Relaxed structures: VPd3

Biaxial strain was applied to VPd3 in the (0001) plane. Positive strain is tensile. The atoms and the rest of the lattice relaxed, so that the only stress is the imposed one.

VPd3 (P63/mmc), spin-polarized, relaxed in PBEsol (VASP):
{"group": "P6_3/mmc", "cell": {"a": 5.424, "c": 4.417}, "sites": [["Pd", "6h", 0.1692, 0.3384, 0.25], ["V", "2d", "1/3", "2/3", 0.75]]}

VPd3 (P63/mmc), spin-polarized, relaxed in rVV10 (our DFT code):
{"group": "P6_3/mmc", "cell": {"a": 5.55, "c": 4.515}, "sites": [["Pd", "6h", 0.1694, 0.3388, 0.25], ["V", "2d", "1/3", "2/3", 0.75]]}

VPd3 (P63/mmc), -0.75% biaxial strain in the (0001) plane, spin-polarized, relaxed in PBEsol (VASP):
{"group": "P6_3/mmc", "cell": {"a": 5.384, "c": 4.442}, "sites": [["Pd", "6h", 0.169, 0.3379, 0.25], ["V", "2d", "1/3", "2/3", 0.75]]}

VPd3 (P63/mmc), -0.75% biaxial strain in the (0001) plane, spin-polarized, relaxed in rVV10 (our DFT code):
{"group": "P6_3/mmc", "cell": {"a": 5.509, "c": 4.541}, "sites": [["Pd", "6h", 0.1691, 0.3382, 0.25], ["V", "2d", "1/3", "2/3", 0.75]]}

VPd3 (P63/mmc), -0.75% biaxial strain in the (0001) plane, spin-polarized, relaxed in r2SCAN (our DFT code):
{"group": "P6_3/mmc", "cell": {"a": 5.434, "c": 4.483}, "sites": [["Pd", "6h", 0.1688, 0.3375, 0.25], ["V", "2d", "1/3", "2/3", 0.75]]}

VPd3 (P63/mmc), +0.75% biaxial strain in the (0001) plane, spin-polarized, relaxed in PBEsol (VASP):
{"group": "P6_3/mmc", "cell": {"a": 5.465, "c": 4.392}, "sites": [["Pd", "6h", 0.1695, 0.339, 0.25], ["V", "2d", "1/3", "2/3", 0.75]]}

VPd3 (P63/mmc), +0.75% biaxial strain in the (0001) plane, spin-polarized, relaxed in rVV10 (our DFT code):
{"group": "P6_3/mmc", "cell": {"a": 5.592, "c": 4.489}, "sites": [["Pd", "6h", 0.1697, 0.3394, 0.25], ["V", "2d", "1/3", "2/3", 0.75]]}

VPd3 (P63/mmc), +0.75% biaxial strain in the (0001) plane, spin-polarized, relaxed in r2SCAN (our DFT code) (doubtful):
{"group": "P6_3/mmc", "cell": {"a": 5.516, "c": 4.433}, "sites": [["Pd", "6h", 0.1694, 0.3387, 0.25], ["V", "2d", "1/3", "2/3", 0.75]]}

VPd3 (P63/mmc), +1.5% biaxial strain in the (0001) plane, spin-polarized, relaxed in PBEsol (VASP):
{"group": "P6_3/mmc", "cell": {"a": 5.506, "c": 4.366}, "sites": [["Pd", "6h", 0.1698, 0.3396, 0.25], ["V", "2d", "1/3", "2/3", 0.75]]}

VPd3 (P63/mmc), +1.5% biaxial strain in the (0001) plane, spin-polarized, relaxed in rVV10 (our DFT code):
{"group": "P6_3/mmc", "cell": {"a": 5.634, "c": 4.464}, "sites": [["Pd", "6h", 0.17, 0.3401, 0.25], ["V", "2d", "1/3", "2/3", 0.75]]}

VPd3 (P63/mmc), +1.5% biaxial strain in the (0001) plane, spin-polarized, relaxed in r2SCAN (our DFT code) (doubtful):
{"group": "P6_3/mmc", "cell": {"a": 5.557, "c": 4.408}, "sites": [["Pd", "6h", 0.1697, 0.3394, 0.25], ["V", "2d", "1/3", "2/3", 0.75]]}

VPd3 (P63/mmc), +1.5% biaxial strain in the (0001) plane, other dimensions held, spin-polarized, relaxed in PBEsol (VASP):
{"group": "P6_3/mmc", "cell": {"a": 5.506, "c": 4.417}, "sites": [["Pd", "6h", 0.1696, 0.3392, 0.25], ["V", "2d", "1/3", "2/3", 0.75]]}

VPd3 (P63/mmc), +1.5% biaxial strain in the (0001) plane, other dimensions held, spin-polarized, relaxed in rVV10 (our DFT code):
{"group": "P6_3/mmc", "cell": {"a": 5.634, "c": 4.515}, "sites": [["Pd", "6h", 0.1699, 0.3397, 0.25], ["V", "2d", "1/3", "2/3", 0.75]]}

VPd3 (P63/mmc), +1.5% biaxial strain in the (0001) plane, other dimensions held, spin-polarized, relaxed in r2SCAN (our DFT code) (doubtful):
{"group": "P6_3/mmc", "cell": {"a": 5.557, "c": 4.457}, "sites": [["Pd", "6h", 0.1695, 0.339, 0.25], ["V", "2d", "1/3", "2/3", 0.75]]}
